Relaxed structures: Cs2Te3

In Cs2Te3, every Te atom was replaced by S or Se. Each began in the structure of Cs2Te3, and the atoms and the lattice relaxed within its symmetry.

Cs2Te3 (Cmc21), relaxed in PBEsol (VASP):
{"group": "Cmc2_1", "cell": {"a": 8.344, "b": 12.195, "c": 8.373}, "sites": [["Cs", "4a", 0, 0.0849, 0.1319], ["Cs", "4a", 0, 0.4171, 0.3474], ["Te", "4a", 0, 0.2234, 0.6999], ["Te", "8b", 0.2414, 0.3278, 0.9909]]}

Cs2Te3 (Cmc21), relaxed in LDA (GPAW):
{"group": "Cmc2_1", "cell": {"a": 8.233, "b": 11.868, "c": 8.195}, "sites": [["Cs", "4a", 0, 0.0841, 0.131], ["Cs", "4a", 0, 0.4192, 0.346], ["Te", "4a", 0, 0.2269, 0.7045], ["Te", "8b", 0.2423, 0.3285, 0.9897]]}

Cs2Te3 (Cmc21), relaxed in r2SCAN (GPAW):
{"group": "Cmc2_1", "cell": {"a": 8.69, "b": 12.319, "c": 8.732}, "sites": [["Cs", "4a", 0, 0.0926, 0.1299], ["Cs", "4a", 0, 0.4176, 0.3481], ["Te", "4a", 0, 0.2158, 0.688], ["Te", "8b", 0.2474, 0.1663, 0.4975]]}

Cs2S3 (Cmc21), relaxed in PBEsol (VASP):
{"group": "Cmc2_1", "cell": {"a": 7.568, "b": 11.0, "c": 7.959}, "sites": [["Cs", "4a", 0, 0.1031, 0.1258], ["Cs", "4a", 0, 0.4224, 0.3564], ["S", "4a", 0, 0.202, 0.6559], ["S", "8b", 0.222, 0.1618, 0.5115]]}

Cs2S3 (Cmc21), relaxed in LDA (GPAW):
{"group": "Cmc2_1", "cell": {"a": 7.399, "b": 10.79, "c": 7.636}, "sites": [["Cs", "4a", 0, 0.0985, 0.1259], ["Cs", "4a", 0, 0.4284, 0.353], ["S", "4a", 0, 0.2086, 0.6625], ["S", "8b", 0.2256, 0.1677, 0.5098]]}

Cs2Se3 (Cmc21), relaxed in PBEsol (VASP):
{"group": "Cmc2_1", "cell": {"a": 7.742, "b": 11.565, "c": 8.037}, "sites": [["Cs", "4a", 0, 0.0922, 0.131], ["Cs", "4a", 0, 0.4191, 0.3523], ["Se", "4a", 0, 0.2122, 0.6741], ["Se", "8b", 0.2444, 0.1687, 0.5018]]}

Cs2Se3 (Cmc21), relaxed in LDA (GPAW):
{"group": "Cmc2_1", "cell": {"a": 7.52, "b": 11.387, "c": 7.742}, "sites": [["Cs", "4a", 0, 0.0876, 0.1309], ["Cs", "4a", 0, 0.4228, 0.3518], ["Se", "4a", 0, 0.2167, 0.6807], ["Se", "8b", 0.2494, 0.1728, 0.4988]]}

Cs2Se3 (Cmc21), relaxed in r2SCAN (GPAW):
{"group": "Cmc2_1", "cell": {"a": 8.037, "b": 11.62, "c": 8.335}, "sites": [["Cs", "4a", 0, 0.0981, 0.1289], ["Cs", "4a", 0, 0.4209, 0.352], ["Se", "4a", 0, 0.2086, 0.6684], ["Se", "8b", 0.2348, 0.1639, 0.5059]]}

Cs2Se3 (Cmc21), held on the lattice of Cs2Te3, relaxed in PBEsol (VASP):
{"group": "Cmc2_1", "cell": {"a": 8.346, "b": 12.194, "c": 8.372}, "sites": [["Cs", "4a", 0, 0.0992, 0.1232], ["Cs", "4a", 0, 0.3996, 0.3581], ["Se", "4a", 0, 0.197, 0.6663], ["Se", "8b", 0.2301, 0.1577, 0.5067]]}

Cs2Se3 (Cmc21), held on the lattice of Cs2Te3, relaxed in LDA (GPAW):
{"group": "Cmc2_1", "cell": {"a": 8.234, "b": 11.867, "c": 8.196}, "sites": [["Cs", "4a", 0, 0.0999, 0.1241], ["Cs", "4a", 0, 0.4062, 0.3568], ["Se", "4a", 0, 0.2006, 0.6689], ["Se", "8b", 0.2318, 0.1602, 0.5056]]}
